Trigonal LaGaIn2O6 from first principles

This crystal was derived from LaGaAl2O6 (R3; itself made from LaGaO3 by substitution) by replacing Al by In.

We optimised the atoms and lattice with plane-wave PBE in our DFT code, keeping the symmetry. We then ran the hybrid HSE06 (VASP) on the result. For comparison we relaxed it with the machine-learned potential MACE-MPA-0+D3(BJ) and r2SCAN+rVV10 (our DFT code).

Computing times, on virtual CPUs of a shared Intel Xeon (Granite Rapids) server
Method | k-points | One run
PBE (our DFT code) | 6×6×6 | 63 s on 1 CPU
r2SCAN+rVV10 (our DFT code) | 6×6×6 | 83 s on 1 CPU
HSE06 (VASP) | 3×3×3 | not given
MACE-MPA-0+D3(BJ) | n/a | under 1 s on 1 CPU
One run is the wall time to compute the 10-atom cell from scratch, at fixed geometry with those k-points, plus any analysis of its bands, orbitals and charges, which differs between methods.

{"space_group": "R3 (No. 146, hexagonal axes)", "abc_angstrom": [5.577, 5.577, 14.612], "angles": [90, 90, 120], "sites": [["O", "9b", 0.0314, 0.3827, 0.2576], ["O", "9b", 0.2519, 0.325, 0.0998], ["In", "3a", 0, 0, 0.9915], ["In", "3a", 0, 0, 0.2072], ["Ga", "3a", 0, 0, 0.5001], ["La", "3a", 0, 0, 0.7292]]}

La has 6 O at 2.35 to 2.60 Å; In has 6 O at 2.15 to 2.28 Å; Ga has 6 O at 1.98 to 2.11 Å.

Property | Method and value
Band gap (eV) | PBE gives 1.82, HSE06 gives 3.32, r2SCAN+rVV10 gives 2.62
Formation energy (eV/atom) | PBE gives −2.027, MACE-MPA-0+D3(BJ) gives −2.306, r2SCAN+rVV10 gives −2.390
Volume per atom (Å³) | PBE gives 13.12, MACE-MPA-0+D3(BJ) gives 12.82, r2SCAN+rVV10 gives 12.49
Bulk modulus (GPa) | PBE gives 133, MACE-MPA-0+D3(BJ) gives 136
Harmonic-mean electron mass (m_e) | PBE gives 0.249, r2SCAN+rVV10 gives 0.274
Shear modulus (GPa) | PBE gives 52, MACE-MPA-0+D3(BJ) gives 54

In PBE the gap is indirect; the valence edge is mainly O p.

At 0 K, PBE finds no imaginary vibration at the zone centre.